TaIrPdNi (I-4m2)

This crystal was modelled from TaIrPtNi (I-4m2) by replacing Pt by Pd.

Method
The geometry is from r2SCAN (our DFT code, 500 eV cutoff) under symmetry constraints. Single-point runs followed with RPA@r2SCAN (VASP). Values from the hybrid HSE06 (our DFT code) and PBEsol (our DFT code) follow a separate relaxation.

Computing times, on virtual CPUs of a shared Intel Xeon server
Method | k-points | One run
r2SCAN (our DFT code) | 13×13×13 | 2.5 min on 1 CPU
PBEsol (our DFT code) | 13×13×13 | 92 s on 1 CPU
r2SCAN+rVV10 (VASP) | 13×13×13 | not given
HSE06 (our DFT code) | 11×11×11 | 83 s on 8 CPUs
RPA@r2SCAN (VASP) | n/a | not given
One run is the wall time to compute the 4-atom cell from scratch, at fixed geometry with those k-points, plus any analysis of its bands, orbitals and charges, which differs between methods. The RPA's time for a cell covers about twenty starts of its program, on the primitive cell and several k-meshes, which count as one run.

The properties listed below are for a state with no moment on Ni. The RPA's numerical error is about 5 meV per atom in a crystal with a clear gap and 15 in one without, or at times three times that, so it doesn't resolve smaller differences. Its formation energies count from magnetic elements whose own energies can be 0.1 to 0.2 eV per atom off. HSE06 tends to make a metal's bands too wide and its moments too large, so a GGA is often nearer to measurement. The density of states is a broadened average over interpolated bands, and can be 20% or more from the value at the Fermi level itself.

Structure
The crystal is tetragonal (I-4m2). Its primitive cell in extended XYZ format, in Å:
4
Lattice="-1.9369 1.9369 3.7809 1.9369 -1.9369 3.7809 1.9369 1.9369 -3.7809" pbc="T T T"
Ni 0 0 3.781
Ta 0 0 0
Ir 1.937 0 1.89
Pd 0 1.937 1.89

Properties
Formation energy (eV/atom): r2SCAN gives −0.443, HSE06 gives −0.503, PBEsol gives −0.447, RPA@r2SCAN gives −0.459
Volume per atom (Å³): r2SCAN gives 14.18, HSE06 gives 14.09, PBEsol gives 14.00
Bulk modulus (GPa): PBEsol gives 274
Density of states at E_F (states/eV per atom): r2SCAN gives 0.64, HSE06 gives 0.41, PBEsol gives 0.69
Shear modulus (GPa): PBEsol gives 115
Debye temperature from elasticity (K): PBEsol gives 371

It has no band gap in r2SCAN. It has none in HSE06 either.

Stability
At 0 K, r2SCAN finds no imaginary vibration at the zone centre.